Relaxed structures: OsRu3B8

In OsRu3B8, every Ru atom was replaced by Fe or Rh. Each began in the structure of OsRu3B8, and the atoms and the lattice relaxed within its symmetry.

OsFe3B8 (Amm2), held on the lattice of OsRu3B8, relaxed in LDA:
{"group": "Amm2", "cell": {"a": 4.606, "b": 5.67, "c": 8.023}, "sites": [["B", "4c", 0.2012, 0, 0.3273], ["B", "4c", 0.202, 0, 0.8152], ["B", "8f", 0.3043, 0.247, 0.6807], ["Fe", "2a", 0, 0, 0.5833], ["Fe", "4e", 0.5, 0.2483, 0.9169], ["Os", "2a", 0, 0, 0.0748]]}
